Orthorhombic GaAl2B2P4N from first principles

This crystal was derived from GaAl2B2N5 (Imm2; itself made from AlN by substitution) by replacing 80% of the N by P in an ordered pattern.

How was it computed?
r2SCAN: meta-GGA DFT (VASP), gave the structure
HSE06: hybrid DFT (VASP), at the r2SCAN geometry
PBEsol: plane-wave DFT (VASP), relaxed for itself

Computing times, on virtual CPUs of a shared Intel Xeon server
Method | k-points | One run
r2SCAN (VASP) | 10×10×10 | 3.7 min on 6 CPUs
PBEsol (VASP) | 10×10×10 | 3.7 min on 2 CPUs
TM (VASP) | 10×10×10 | 9.7 min on 2 CPUs
HSE06 (VASP) | 6×6×6 | 33 min on 16 CPUs
One run is the wall time to compute the 10-atom cell from scratch, at fixed geometry with those k-points, plus any analysis of its bands, orbitals and charges, which differs between methods.

The formation energy's elemental references include orthorhombic P.

What does the calculation predict?
Band gap (eV): r2SCAN gives 0.68, HSE06 gives 1.14, PBEsol gives 0.20
Formation energy (eV/atom): r2SCAN gives −0.394, PBEsol gives −0.331
Volume per atom (Å³): r2SCAN gives 14.75, PBEsol gives 14.60
Harmonic-mean electron mass (m_e): r2SCAN gives 0.333

In r2SCAN the gap is indirect; the valence edge is mainly P p.

What is known of its stability?
At 0 K, the machine-learned potential PET-MAD-S 1.6 finds no imaginary vibration in a supercell of 80 atoms. Its r2SCAN energy of mixing from GaAl2B2N5 and GaAl2B2P5 in the Imm2 structure is +159 meV/atom.

Where are the atoms?
The crystal is orthorhombic (Imm2). Its primitive cell in fractional coordinates:
a, b, c = 3.445, 4.956, 9.152 Å; α, β, γ = 74.29°, 100.85°, 90°
B 0.076 0.9046 0.152
B 0.924 0.0567 0.848
P 0.1777 0.5952 0.3553
P 0.5915 0.1161 0.183
P 0.4085 0.299 0.817
P 0.8223 0.9505 0.6447
N 0 0.8066 0
Al 0.7008 0.278 0.4016
Al 0.2992 0.6796 0.5984
Ga 0.5 0.5638 0